Relaxed structures: ZnS

Films of ZnS with (10-10) faces were cut to different thicknesses. Each has the bulk's composition, and bare surfaces. The in-plane lattice was held at the bulk's, and all atoms relaxed.

The (10-10) surface of ZnS (P63mc), 6.5 Å film, relaxed in LDA (GPAW):
8
Lattice="3.7294 0 0 0 6.1295 0 0 0 17.3231" pbc="T T F"
S 1.865 3.841 6.332
Zn 1.865 5.898 7.047
Zn 0 3.19 7.43
S 0 0.862 7.636
S 0 3.926 9.687
Zn 0 0.125 9.893
Zn 1.865 2.834 10.276
S 1.865 0.776 10.991

The (10-10) surface of ZnS (P63mc), 9.7 Å film, relaxed in LDA (GPAW):
12
Lattice="3.7294 0 0 0 6.1295 0 0 0 20.5654" pbc="T T F"
S 1.865 3.798 6.348
Zn 1.865 5.86 7.03
Zn 0 3.172 7.47
S 0 0.838 7.612
S 0 3.893 9.695
Zn 0 0.061 9.808
Zn 1.865 3.126 10.757
S 1.865 0.828 10.871
S 1.865 3.903 12.953
Zn 1.865 0.107 13.095
Zn 0 2.795 13.535
S 0 0.733 14.217

The (10-10) surface of ZnS (P63mc), 13.0 Å film, relaxed in LDA (GPAW):
16
Lattice="3.7294 0 0 0 6.1295 0 0 0 23.8077" pbc="T T F"
S 1.865 3.778 6.357
Zn 1.865 5.842 7.028
Zn 0 3.16 7.486
S 0 0.822 7.607
S 0 3.873 9.709
Zn 0 0.035 9.794
Zn 1.865 3.12 10.792
S 1.865 0.823 10.85
Zn 1.865 0.056 13.016
S 1.865 3.887 12.958
Zn 0 3.1 14.013
S 0 0.808 14.099
S 0 3.887 16.201
Zn 0 0.095 16.321
Zn 1.865 2.778 16.78
S 1.865 0.713 17.45

The (10-10) surface of ZnS (P63mc), 16.2 Å film, relaxed in LDA (GPAW):
20
Lattice="3.7294 0 0 0 6.1295 0 0 0 27.05" pbc="T T F"
S 1.865 3.766 6.364
Zn 1.865 5.832 7.03
Zn 0 3.151 7.494
S 0 0.813 7.607
S 0 3.862 9.716
Zn 0 0.024 9.794
S 1.865 0.815 10.848
Zn 1.865 3.114 10.804
Zn 1.865 0.034 13.004
S 1.865 3.873 12.97
Zn 0 3.099 14.046
S 0 0.808 14.08
Zn 0 0.049 16.246
S 0 3.879 16.202
S 1.865 0.798 17.334
Zn 1.865 3.089 17.256
S 1.865 3.877 19.443
Zn 1.865 0.086 19.556
Zn 0 2.768 20.02
S 0 0.702 20.686
